Crystal record: Pb2RuSnO6 (Pmm2)

This crystal was derived from Pb2TiSnO6 (Pmm2; itself made from PbTiO3 by substitution) by replacing Ti by Ru.

Method
The geometry is from PBE (VASP, 520 eV cutoff) under symmetry constraints. Values from the machine-learned potential MACE-MPA-0 follow a separate relaxation.

Computing times, on virtual CPUs of a shared server
Method | k-points | One run
PBE (VASP) | 8×4×7 | 3.4 min on 8 CPUs
MACE-MPA-0 | n/a | under 1 s on 1 CPU
One run is the wall time to compute the 10-atom cell from scratch, at fixed geometry with those k-points, plus any analysis of its bands, orbitals and charges, which differs between methods.

A machine-learned potential finds that this structure, once disturbed, distorts and gains at least 33 meV per atom. The density of states is a broadened average over interpolated bands, and can be 20% or more from the value at the Fermi level itself. PBE often misses the gap of magnetic compounds like this one. The spins were started parallel, and another order may lie lower.

Structure
The crystal is orthorhombic, Pmm2 (No. 25), with a = 4.053 Å, b = 8.266 Å, c = 4.066 Å. Its sites are O 2h (1/2, 0.255, 0.503), 1a (0, 0, 0.500), 1c (1/2, 0, 0.956), 1b (0, 1/2, 0.504), 1d (1/2, 1/2, 0.977); Ru 1d (1/2, 1/2, 0.458); Sn 1c (1/2, 0, 0.446); Pb 2g (0, 0.255, 0.887).

Stability
At 0 K, MACE-MPA-0 finds it unstable, with imaginary vibration at the zone centre (down to 40i cm⁻¹).

Properties
Property | Method and value
Formation energy (eV/atom) | PBE gives −1.133, MACE-MPA-0 gives −1.275
Spin moment per atom (μB) | PBE gives 0.18
Volume per atom (Å³) | PBE gives 13.62, MACE-MPA-0 gives 13.70
Density of states at E_F (states/eV per atom) | PBE gives 0.30

It has no band gap in PBE, and the states at the Fermi level are mainly Ru d and O p. Local-orbital PBE in the program CP2K has no result, as it relaxes the parent to another structure.